Relaxed structures: Ti7C3N4

The amount of B in Ti7C3N4 was varied, by putting it in place of one N atom (site 2 of 2) in cells of 42 and 14 atoms. In each cell the atoms and the lattice relaxed.

Ti7C3N4 (R-3m), relaxed in r2SCAN+rVV10:
{"group": "R-3m", "cell": {"a": 3.015, "c": 51.769}, "sites": [["C", "3b", 0, 0, 0.5], ["C", "6c", 0, 0, 0.0712], ["N", "6c", 0, 0, 0.2145], ["N", "6c", 0, 0, 0.3564], ["Ti", "3a", 0, 0, 0], ["Ti", "6c", 0, 0, 0.143], ["Ti", "6c", 0, 0, 0.2858], ["Ti", "6c", 0, 0, 0.428]]}

B substituting for N (site 2 of 2) in Ti7C3N4 (R-3m), 8.33% B, relaxed in r2SCAN:
42
Lattice="0.0001 5.2486 0.0001 4.5456 2.6244 0.0001 -1.5155 -0.875 -17.307" pbc="T T T"
Ti -1.513 -0.873 -17.291
Ti -0.003 1.751 -17.291
Ti 1.515 4.371 -17.291
N 1.515 0.875 -16.105
N 0 3.498 -16.104
N 3.03 3.499 -16.104
Ti -0.002 -0.001 -14.838
Ti 1.514 2.626 -14.838
Ti 3.032 5.247 -14.838
C -0.001 1.75 -13.613
C 3.03 1.749 -13.614
C 1.515 4.373 -13.613
Ti 1.515 0.874 -12.402
Ti 0 3.499 -12.401
Ti 3.03 3.499 -12.401
N -0.003 -0.002 -11.144
N 1.517 2.623 -11.144
N 3.03 5.251 -11.144
Ti 0 1.75 -9.891
Ti 3.031 1.75 -9.893
Ti 1.515 4.373 -9.891
C 1.518 0.876 -8.681
C -0.003 3.5 -8.682
C 3.03 3.496 -8.682
Ti 0.024 0.014 -7.426
Ti 1.49 2.639 -7.426
Ti 3.03 5.22 -7.426
N 0 1.749 -6.174
B 3.03 1.75 -6.176
N 1.515 4.374 -6.174
Ti 1.49 0.86 -4.917
Ti 0.026 3.484 -4.917
Ti 3.03 3.529 -4.917
C -0.003 -0.002 -3.668
C 1.518 2.623 -3.668
C 3.03 5.252 -3.668
Ti 0 1.75 -2.463
Ti 3.03 1.749 -2.461
Ti 1.515 4.373 -2.463
N 1.517 0.876 -1.188
N -0.001 3.5 -1.188
N 3.03 3.498 -1.188

B substituting for N (site 2 of 2) in Ti7C3N4 (R-3m), 8.33% B, relaxed in PBEsol:
42
Lattice="-0.0002 5.2116 0.0002 4.513 2.6056 0.0005 -1.5057 -0.8693 -17.1796" pbc="T T T"
Ti -1.503 -0.868 -17.165
Ti -0.003 1.738 -17.164
Ti 1.503 4.34 -17.164
N 1.503 0.868 -15.981
N -0.001 3.473 -15.981
N 3.007 3.474 -15.98
Ti -0.002 -0.001 -14.735
Ti 1.503 2.607 -14.735
Ti 3.009 5.21 -14.734
C -0.001 1.737 -13.512
C 3.007 1.736 -13.513
C 1.503 4.342 -13.512
Ti 1.503 0.868 -12.305
Ti -0.001 3.474 -12.305
Ti 3.007 3.473 -12.305
N -0.004 -0.002 -11.063
N 1.505 2.604 -11.062
N 3.008 5.213 -11.062
Ti -0.001 1.737 -9.825
Ti 3.008 1.737 -9.824
Ti 1.504 4.342 -9.824
C 1.507 0.87 -8.614
C -0.005 3.476 -8.615
C 3.008 3.469 -8.614
Ti 0.031 0.018 -7.373
Ti 1.471 2.624 -7.373
Ti 3.008 5.174 -7.373
N -0.001 1.737 -6.128
B 3.008 1.737 -6.13
N 1.504 4.343 -6.128
Ti 1.472 0.85 -4.879
Ti 0.032 3.455 -4.879
Ti 3.008 3.512 -4.879
C -0.004 -0.003 -3.645
C 1.509 2.603 -3.644
C 3.008 5.217 -3.644
Ti -0.001 1.738 -2.436
Ti 3.008 1.737 -2.436
Ti 1.504 4.342 -2.436
N 1.507 0.87 -1.184
N -0.002 3.475 -1.184
N 3.009 3.472 -1.184

B substituting for N (site 2 of 2) in Ti7C3N4 (R-3m), 8.33% B, relaxed in r2SCAN+rVV10:
42
Lattice="0 5.2397 0.0001 4.5378 2.6199 0.0001 -1.513 -0.8735 -17.2762" pbc="T T T"
Ti -1.51 -0.872 -17.26
Ti -0.003 1.748 -17.26
Ti 1.513 4.363 -17.26
N 1.512 0.873 -16.075
N 0 3.492 -16.075
N 3.024 3.493 -16.075
Ti -0.002 -0.001 -14.813
Ti 1.512 2.622 -14.813
Ti 3.026 5.238 -14.813
C -0.001 1.747 -13.589
C 3.025 1.746 -13.59
C 1.512 4.366 -13.589
Ti 1.512 0.873 -12.38
Ti 0 3.493 -12.379
Ti 3.025 3.493 -12.379
N -0.003 -0.002 -11.125
N 1.515 2.619 -11.124
N 3.025 5.242 -11.124
Ti 0 1.747 -9.874
Ti 3.025 1.747 -9.876
Ti 1.512 4.366 -9.874
C 1.515 0.875 -8.666
C -0.003 3.495 -8.666
C 3.025 3.49 -8.666
Ti 0.025 0.014 -7.412
Ti 1.487 2.634 -7.412
Ti 3.025 5.21 -7.412
N 0 1.746 -6.163
B 3.025 1.747 -6.164
N 1.512 4.366 -6.163
Ti 1.487 0.858 -4.909
Ti 0.026 3.478 -4.909
Ti 3.025 3.523 -4.909
C -0.003 -0.002 -3.662
C 1.516 2.618 -3.661
C 3.025 5.243 -3.661
Ti 0 1.747 -2.457
Ti 3.025 1.746 -2.455
Ti 1.513 4.366 -2.457
N 1.515 0.874 -1.186
N -0.001 3.494 -1.187
N 3.025 3.492 -1.187

B substituting for N (site 2 of 2) in Ti7C3N4 (R-3m), 8.33% B, relaxed in HSE06:
42
Lattice="0.0004 5.2196 0 4.5208 2.6101 0.0001 -1.5072 -0.8702 -17.2005" pbc="T T T"
Ti -1.499 -0.866 -17.181
Ti -0.007 1.744 -17.182
Ti 1.507 4.341 -17.182
N 1.506 0.87 -16.008
N 0 3.479 -16.005
N 3.014 3.48 -16.005
Ti -0.004 -0.002 -14.75
Ti 1.506 2.615 -14.749
Ti 3.018 5.216 -14.749
C 0 1.74 -13.528
C 3.014 1.74 -13.529
C 1.507 4.349 -13.528
Ti 1.506 0.87 -12.333
Ti 0.001 3.48 -12.33
Ti 3.014 3.48 -12.33
N -0.004 -0.002 -11.076
N 1.509 2.609 -11.076
N 3.015 5.222 -11.075
Ti 0 1.74 -9.828
Ti 3.014 1.74 -9.833
Ti 1.507 4.349 -9.828
C 1.509 0.871 -8.629
C -0.002 3.481 -8.63
C 3.014 3.477 -8.63
Ti 0.022 0.013 -7.379
Ti 1.484 2.623 -7.379
Ti 3.014 5.193 -7.378
N 0 1.74 -6.136
B 3.014 1.74 -6.137
N 1.507 4.349 -6.136
Ti 1.483 0.856 -4.886
Ti 0.024 3.466 -4.886
Ti 3.014 3.507 -4.886
C -0.003 -0.002 -3.645
C 1.51 2.608 -3.644
C 3.014 5.223 -3.644
Ti 0 1.74 -2.45
Ti 3.014 1.74 -2.439
Ti 1.508 4.349 -2.449
N 1.508 0.871 -1.181
N -0.001 3.48 -1.181
N 3.014 3.479 -1.181

B substituting for N (site 2 of 2) in Ti7C3N4 (R-3m), 25% B, relaxed in r2SCAN:
14
Lattice="1.5164 2.6266 0 -1.5164 2.6266 0 0 -1.751 17.6112" pbc="T T T"
Ti 0 0 0.082
N 0 1.751 1.243
Ti 0 3.502 2.505
C 0 0 3.741
Ti 0 1.751 4.933
N 0 3.502 6.208
Ti 0 0 7.455
C 0 1.751 8.673
Ti 0 3.502 9.919
B 0 0 11.328
Ti 0 1.751 12.742
C 0 3.502 13.984
Ti 0 0 15.198
N 0 1.751 16.462

B substituting for N (site 2 of 2) in Ti7C3N4 (R-3m), 25% B, relaxed in PBEsol:
14
Lattice="1.5049 2.6066 0 -1.5049 2.6066 0 0 -1.7378 17.4911" pbc="T T T"
Ti 0 0 0.082
N 0 1.738 1.241
Ti 0 3.476 2.481
C 0 0 3.715
Ti 0 1.738 4.903
N 0 3.476 6.163
Ti 0 0 7.396
C 0 1.738 8.618
Ti 0 3.476 9.842
B 0 0 11.251
Ti 0 1.738 12.664
C 0 3.476 13.884
Ti 0 0 15.105
N 0 1.738 16.347

B substituting for N (site 2 of 2) in Ti7C3N4 (R-3m), 25% B, relaxed in r2SCAN+rVV10:
14
Lattice="1.5139 2.6221 0 -1.5139 2.6221 0 0 -1.7481 17.5813" pbc="T T T"
Ti 0 0 0.082
N 0 1.748 1.242
Ti 0 3.496 2.499
C 0 0 3.734
Ti 0 1.748 4.925
N 0 3.496 6.196
Ti 0 0 7.441
C 0 1.748 8.658
Ti 0 3.496 9.901
B 0 0 11.309
Ti 0 1.748 12.721
C 0 3.496 13.961
Ti 0 0 15.174
N 0 1.748 16.434

B substituting for N (site 2 of 2) in Ti7C3N4 (R-3m), 25% B, relaxed in HSE06:
14
Lattice="1.5082 2.6123 0 -1.5082 2.6123 0 0 -1.7415 17.5076" pbc="T T T"
Ti 0 0 0.099
N 0 1.742 1.233
Ti 0 3.483 2.481
C 0 0 3.722
Ti 0 1.742 4.891
N 0 3.483 6.168
Ti 0 0 7.409
C 0 1.742 8.616
Ti 0 3.483 9.857
B 0 0 11.262
Ti 0 1.742 12.671
C 0 3.483 13.909
Ti 0 0 15.113
N 0 1.742 16.367
